Crystal record: Au3CdNiSe4 (P-43m)

Au3CdNiSe4 was derived from Ag3CdNiSe4 (P-43m; itself made from Cu3CdNiSe4 by substitution) by replacing Ag by Au.

The geometry is from PBE (VASP, 500 eV cutoff) under symmetry constraints. Single-point runs followed with r2SCAN+rVV10 (VASP). Values from the machine-learned potential SevenNet-0 follow a separate relaxation.

Computing times, on virtual CPUs of a shared server
Method | k-points | One run
PBE (VASP) | 5×5×5 | 3.8 min on 1 CPU
r2SCAN+rVV10 (VASP) | 5×5×5 | 11 min on 2 CPUs
SevenNet-0 | n/a | under 1 s on 1 CPU
One run is the wall time to compute the 9-atom cell from scratch, at fixed geometry with those k-points, plus any analysis of its bands, orbitals and charges, which differs between methods.

A machine-learned potential finds that this structure, once disturbed, distorts and gains at least 77 meV per atom. The density of states is a broadened average over interpolated bands, and can be 20% or more from the value at the Fermi level itself. Bulk Au3CdNiSe4 was computed with parallel spins. At its relaxed geometry under PBE, one antiparallel start ends within 15 meV per magnetic atom, so the true order is left open.

Formation energy (eV/atom): PBE gives 0.012, SevenNet-0 gives −0.046
Spin moment per atom (μB): PBE gives 0.09, r2SCAN+rVV10 gives 0.13
Volume per atom (Å³): PBE gives 25.18, SevenNet-0 gives 25.88
Density of states at E_F (states/eV per atom): PBE gives 0.72, r2SCAN+rVV10 gives 0.53

It has no band gap in PBE, and the states at the Fermi level are mainly Ni d, Se p and Au d. Local-orbital PBE in the program CP2K has no result, as it failed a test of convergence.

At 0 K, SevenNet-0 finds it unstable, with imaginary vibration at the zone centre (down to 73i cm⁻¹).

{"space_group": "P-43m (No. 215)", "abc_angstrom": [6.097, 6.097, 6.097], "angles": [90, 90, 90], "sites": [["Ni", "1a", 0, 0, 0], ["Se", "4e", 0.2358, 0.2358, 0.2358], ["Au", "3d", 0, 0, 0.5], ["Cd", "1b", 0.5, 0.5, 0.5]]}